Computed properties of C10H10Br2CdN6O2 (P-1)

This crystal was modelled from C10H10Cl2HgN6O2 (P-1) by replacing Hg by Cd, then replacing Cl by Br.

How was it computed?
We optimised the atoms and lattice with plane-wave rVV10 in our DFT code, keeping the symmetry. We then ran G0W0@r2SCAN (VASP) on the result.

Computing times, on virtual CPUs of a shared AMD EPYC server
Method | k-points | One run
rVV10 (our DFT code) | 6×3×2 | 58 s on 1 CPU
r2SCAN+D3(BJ) (VASP) | 6×3×2 | not given
DD-r2SCANH (VASP) | 3×2×1 | not given
HSE06+D3(BJ) (our DFT code) | 5×3×2 | 1.7 min on 2 CPUs
G0W0@r2SCAN (VASP) | 4×2×1 | not given
evGW0@PBEsol (VASP) | 4×2×1 | not given
One run is the wall time to compute the 31-atom cell from scratch, at fixed geometry with those k-points, plus any analysis of its bands, orbitals and charges, which differs between methods. One run of DD-r2SCANH (VASP) leaves out the run for its permittivity. Semilocal runs correct the energies, forces and stresses of HSE06+D3(BJ) (our DFT code) for a coarse k-mesh, and a single run's time leaves them out.

The G0W0@r2SCAN gap is rough, as its basis and k-mesh aren't fully converged. The formation energy's elemental references include the Br2 molecule and diamond-cubic C.

What does the calculation predict?
Property | Method and value
Band gap (eV) | rVV10 gives 2.02, G0W0@r2SCAN gives 4.81
Formation energy (eV/atom) | rVV10 gives −0.315
Volume per atom (Å³) | rVV10 gives 11.33
Bulk modulus (GPa) | rVV10 gives 20

In rVV10 the gap is nearly direct; the valence edge is mainly Br p; the conduction edge is mainly N p and C p. The self-consistent evGW0@PBEsol in the program VASP gives a band gap of 4.96 eV. The machine-learned potential SevenNet-0+D3(BJ) has no result, as it relaxes the parent to another structure.

What is known of its stability?
At 0 K, rVV10 finds no imaginary vibration at the zone centre.

Where are the atoms?
The crystal is triclinic, P-1 (No. 2), with a = 3.873 Å, b = 6.558 Å, c = 14.257 Å, α = 101.2°, β = 90.2°, γ = 98.3°. Its sites are H 2i (0.337, 0.670, 0.3019), 2i (0.330, 0.483, 0.1296), 2i (0.288, 0.016, 0.7843), 2i (0.117, 0.835, 0.4538), 2i (0.345, 0.637, 0.4830); C 2i (0.421, 0.516, 0.2833), 2i (0.418, 0.413, 0.1873), 2i (0.626, 0.138, 0.2346), 2i (0.635, 0.243, 0.3300), 2i (0.782, 0.140, 0.4039); N 2i (0.527, 0.432, 0.3552), 2i (0.519, 0.223, 0.1634), 2i (0.227, 0.767, 0.5041); O 2i (0.086, 0.025, 0.6243); Br 2i (0.064, 0.244, 0.9366); Cd 1d (1/2, 0, 0).